Relaxed structures: BaZrSiO5

One point defect at a time was put into BaZrSiO5: O vacancy (site 2 of 3); H interstitial. The perfect cell has 32 atoms. Its lattice was held, and the atoms relaxed.

BaZrSiO5 (C2/c), relaxed in HSE06:
{"group": "C2/c", "cell": {"a": 7.06, "b": 9.402, "c": 7.567, "beta": 113.97}, "sites": [["Ba", "4e", 0, 0.3341, 0.25], ["O", "4e", 0, 0.0674, 0.25], ["O", "8f", 0.0838, 0.2106, 0.6192], ["O", "8f", 0.1853, 0.4185, 0.8919], ["Si", "4e", 0, 0.3127, 0.75], ["Zr", "4a", 0, 0, 0]]}

BaZrSiO5 (C2/c), relaxed in r2SCAN+rVV10:
{"group": "C2/c", "cell": {"a": 7.011, "b": 9.419, "c": 7.526, "beta": 113.61}, "sites": [["Ba", "4e", 0, 0.3357, 0.25], ["O", "4e", 0, 0.0696, 0.25], ["O", "8f", 0.0869, 0.21, 0.6202], ["O", "8f", 0.1844, 0.4168, 0.8961], ["Si", "4e", 0, 0.3119, 0.75], ["Zr", "4a", 0, 0, 0]]}

A neutral O vacancy (site 2 of 3) in BaZrSiO5 (C2/c), 32-atom cell, relaxed in HSE06:
31
Lattice="7.0604 0 0.0052 -0.4513 -4.7012 -6.9145 -0.4513 4.7012 -6.9145" pbc="T T T"
O 5.363 -0.63 -12.089
O 2.715 -0.726 -11.071
Zr 4.574 0.026 -10.387
O -0.512 0.78 -9.661
O 4.82 -1.967 -9.552
O 1.315 2.754 -9.535
Si 3.857 -2.965 -8.664
Si 0.333 1.763 -8.654
Ba 0.227 -1.562 -8.627
O 3.975 0.663 -8.55
Ba 3.803 3.163 -8.588
O 2.829 -2.019 -7.759
O 4.739 -3.939 -7.692
O 1.255 0.76 -7.705
O 6.399 2.691 -7.71
Zr 3.062 -0.137 -6.983
Zr -0.404 4.663 -6.905
O 4.974 -0.79 -6.2
O -0.242 -2.741 -6.084
O 1.433 3.974 -6.144
Si 5.828 -1.767 -5.19
O 2.385 -0.593 -5.177
Ba 5.757 1.559 -5.151
Si 2.381 2.896 -5.234
Ba 2.198 -3.141 -5.049
O 4.826 -2.701 -4.263
O 1.285 2.004 -4.273
O 6.726 -0.756 -4.245
Zr 1.532 0.065 -3.484
O 3.446 0.761 -2.745
O 0.792 0.632 -1.722

A neutral O vacancy (site 2 of 3) in BaZrSiO5 (C2/c), 32-atom cell, relaxed in PBEsol:
31
Lattice="7.0239 0 0.0109 -0.4546 -4.6931 -6.9051 -0.4546 4.6931 -6.9051" pbc="T T T"
O 5.35 -0.639 -12.054
O 2.693 -0.721 -11.044
Zr 4.543 0.04 -10.366
O -0.503 0.77 -9.678
O 4.801 -1.956 -9.537
O 1.303 2.759 -9.524
Si 3.83 -2.964 -8.656
Ba 0.195 -1.56 -8.586
Si 0.316 1.76 -8.645
O 3.981 0.68 -8.516
Ba 3.734 3.16 -8.54
O 4.714 -3.942 -7.673
O 2.784 -2.029 -7.745
O 1.247 0.758 -7.685
O 6.33 2.68 -7.69
Zr 3.039 -0.149 -6.978
Zr -0.408 4.642 -6.903
O 4.961 -0.785 -6.224
O 1.444 3.969 -6.172
O -0.235 -2.744 -6.077
Si 5.791 -1.762 -5.182
O 2.408 -0.605 -5.155
Si 2.368 2.883 -5.232
Ba 5.684 1.559 -5.112
Ba 2.162 -3.14 -5.02
O 1.245 2.007 -4.268
O 4.775 -2.686 -4.247
O 6.691 -0.744 -4.23
Zr 1.513 0.075 -3.489
O 3.445 0.754 -2.777
O 0.822 0.646 -1.708

A neutral O vacancy (site 2 of 3) in BaZrSiO5 (C2/c), 32-atom cell, relaxed in r2SCAN:
31
Lattice="7.0492 0 0.0138 -0.459 -4.7162 -6.9236 -0.459 4.7162 -6.9236" pbc="T T T"
O 5.349 -0.64 -12.09
O 2.688 -0.737 -11.069
Zr 4.554 0.031 -10.392
O -0.508 0.794 -9.695
O 4.801 -1.968 -9.554
O 1.304 2.77 -9.542
Si 3.836 -2.969 -8.67
Si 0.32 1.775 -8.67
Ba 0.198 -1.56 -8.619
Ba 3.774 3.181 -8.586
O 3.988 0.673 -8.54
O 2.798 -2.028 -7.768
O 4.715 -3.939 -7.686
O 1.242 0.774 -7.712
O 6.369 2.697 -7.717
Zr 3.046 -0.14 -6.993
Zr -0.41 4.67 -6.916
O 4.975 -0.811 -6.225
O 1.439 3.975 -6.17
O -0.242 -2.759 -6.085
Si 5.812 -1.781 -5.193
O 2.404 -0.598 -5.17
Si 2.371 2.9 -5.237
Ba 2.186 -3.155 -5.051
Ba 5.715 1.556 -5.139
O 4.804 -2.708 -4.265
O 1.262 2.012 -4.286
O 6.706 -0.769 -4.239
Zr 1.521 0.07 -3.491
O 3.448 0.776 -2.761
O 0.799 0.642 -1.719

A neutral O vacancy (site 2 of 3) in BaZrSiO5 (C2/c), 32-atom cell, relaxed in r2SCAN+rVV10:
31
Lattice="7.0111 0 0.0244 -0.4669 -4.7096 -6.8975 -0.4669 4.7096 -6.8975" pbc="T T T"
O 5.325 -0.649 -12.021
O 2.653 -0.749 -11.019
Zr 4.514 0.033 -10.341
O -0.514 0.795 -9.673
O 4.765 -1.959 -9.497
O 1.285 2.77 -9.502
Si 3.797 -2.96 -8.621
Ba 0.187 -1.553 -8.59
Si 0.299 1.774 -8.636
O 3.965 0.685 -8.493
Ba 3.733 3.185 -8.548
O 2.755 -2.021 -7.726
O 1.214 0.777 -7.667
O 6.305 2.694 -7.678
O 4.667 -3.931 -7.628
Zr 3.015 -0.13 -6.957
Zr -0.42 4.66 -6.89
O 4.954 -0.813 -6.218
O 1.442 3.962 -6.173
O -0.238 -2.76 -6.065
Si 5.773 -1.781 -5.172
Si 2.351 2.886 -5.224
O 2.418 -0.608 -5.129
Ba 5.654 1.548 -5.097
Ba 2.17 -3.159 -5.034
O 1.233 2.005 -4.28
O 4.762 -2.706 -4.246
O 6.659 -0.771 -4.208
Zr 1.501 0.069 -3.479
O 3.431 0.784 -2.754
O 0.794 0.65 -1.711

A neutral H interstitial in BaZrSiO5 (C2/c), 32-atom cell, spin-polarized, relaxed in HSE06:
33
Lattice="7.0604 0 0.0052 -0.4513 -4.7012 -6.9145 -0.4513 4.7012 -6.9145" pbc="T T T"
O 5.515 -0.605 -12.042
O 2.851 -0.782 -11.252
Zr 4.668 0.054 -10.365
H 1.752 -0.106 -9.979
O -0.598 0.821 -9.564
O 4.823 -1.945 -9.524
O 1.297 2.759 -9.518
O 3.811 0.64 -8.659
Si 3.838 -2.922 -8.629
Si 0.318 1.797 -8.605
Ba 3.832 3.157 -8.625
Ba 0.188 -1.531 -8.489
O 4.733 -3.908 -7.653
O 2.829 -1.981 -7.723
O 6.37 2.756 -7.703
O 1.163 0.804 -7.601
Zr -0.44 -4.697 -6.913
Zr 3.067 -0.003 -6.925
O 4.991 -0.751 -6.188
O 1.477 3.949 -6.216
O -0.218 -2.705 -6.058
O 3.314 1.968 -6.13
Ba 2.302 -3.121 -5.163
Si 5.845 -1.729 -5.173
O 2.341 -0.615 -5.163
Si 2.323 2.939 -5.238
Ba 5.794 1.592 -5.123
O 4.845 -2.685 -4.272
O 1.34 2.012 -4.296
O 6.713 -0.725 -4.198
Zr 1.548 0.051 -3.453
O 3.448 0.778 -2.713
O 0.801 0.672 -1.708

A neutral H interstitial in BaZrSiO5 (C2/c), 32-atom cell, spin-polarized, relaxed in PBEsol:
33
Lattice="7.0239 0 0.0109 -0.4546 -4.6931 -6.9051 -0.4546 4.6931 -6.9051" pbc="T T T"
O 5.507 -0.619 -12.011
O 2.823 -0.779 -11.224
Zr 4.629 0.054 -10.355
H 1.776 -0.03 -9.889
O -0.592 0.813 -9.578
O 4.802 -1.939 -9.512
O 1.293 2.759 -9.504
Si 3.807 -2.921 -8.619
O 3.792 0.65 -8.64
Si 0.309 1.788 -8.592
Ba 3.79 3.149 -8.606
Ba 0.184 -1.527 -8.488
O 2.788 -1.985 -7.706
O 6.305 2.745 -7.686
O 4.701 -3.914 -7.632
O 1.141 0.793 -7.564
Zr 3.046 -0.015 -6.912
O 4.968 -0.74 -6.204
O 1.474 3.946 -6.239
O -0.214 -2.703 -6.06
O 3.306 1.959 -6.124
Si 5.804 -1.725 -5.168
Si 2.3 2.932 -5.238
Ba 2.253 -3.123 -5.128
O 2.346 -0.635 -5.143
Ba 5.748 1.588 -5.106
O 4.791 -2.681 -4.266
O 1.305 2.009 -4.29
O 6.671 -0.72 -4.177
Zr 1.532 0.054 -3.452
O 3.438 0.77 -2.738
O 0.821 0.684 -1.696
Zr 0.003 0 -0.007

A neutral H interstitial in BaZrSiO5 (C2/c), 32-atom cell, spin-polarized, relaxed in r2SCAN:
33
Lattice="7.0492 0 0.0138 -0.459 -4.7162 -6.9236 -0.459 4.7162 -6.9236" pbc="T T T"
O 5.549 -0.611 -12.029
O 2.85 -0.798 -11.288
Zr 4.649 0.062 -10.381
H 1.765 -0.149 -9.964
O -0.597 0.843 -9.593
O 4.799 -1.944 -9.524
O 1.283 2.778 -9.52
O 3.805 0.645 -8.662
Si 3.814 -2.927 -8.636
Si 0.302 1.813 -8.612
Ba 3.8 3.172 -8.625
Ba 0.151 -1.523 -8.477
O 4.71 -3.91 -7.65
O 2.796 -1.994 -7.731
O 6.333 2.768 -7.704
O 1.141 0.82 -7.599
Zr 3.051 -0.013 -6.935
O 1.489 3.95 -6.259
O 4.987 -0.762 -6.209
O -0.226 -2.716 -6.057
O 3.308 1.963 -6.141
Si 2.316 2.942 -5.261
Si 5.823 -1.736 -5.172
O 2.344 -0.626 -5.159
Ba 2.263 -3.141 -5.141
Ba 5.759 1.595 -5.105
O 4.814 -2.692 -4.279
O 1.328 2.024 -4.313
O 6.686 -0.735 -4.186
Zr 1.539 0.064 -3.459
O 3.452 0.791 -2.733
O 0.815 0.688 -1.701
Zr 0.008 0.001 -0.003

A neutral H interstitial in BaZrSiO5 (C2/c), 32-atom cell, spin-polarized, relaxed in r2SCAN+rVV10:
33
Lattice="7.0111 0 0.0244 -0.4669 -4.7096 -6.8975 -0.4669 4.7096 -6.8975" pbc="T T T"
O 5.555 -0.617 -11.953
O 2.827 -0.799 -11.256
Zr 4.604 0.064 -10.344
H 1.779 -0.147 -9.878
O -0.593 0.85 -9.579
O 4.756 -1.938 -9.48
O 1.264 2.784 -9.476
Si 3.772 -2.924 -8.597
O 3.797 0.649 -8.614
Si 0.281 1.815 -8.577
Ba 3.754 3.171 -8.583
Ba 0.119 -1.512 -8.436
O 2.749 -1.996 -7.696
O 6.268 2.763 -7.662
O 4.665 -3.905 -7.605
O 1.115 0.824 -7.557
Zr 3.02 -0.022 -6.906
O 1.491 3.939 -6.27
O 4.958 -0.762 -6.197
O 3.288 1.949 -6.118
O -0.236 -2.715 -6.034
Si 2.296 2.936 -5.252
Ba 2.213 -3.146 -5.096
Si 5.775 -1.734 -5.145
O 2.338 -0.638 -5.126
Ba 5.707 1.59 -5.069
O 4.76 -2.69 -4.261
O 1.306 2.027 -4.299
O 6.633 -0.736 -4.15
Zr 1.522 0.071 -3.447
O 3.437 0.792 -2.736
O 0.82 0.7 -1.686
Zr 0.003 -0.001 -0.007
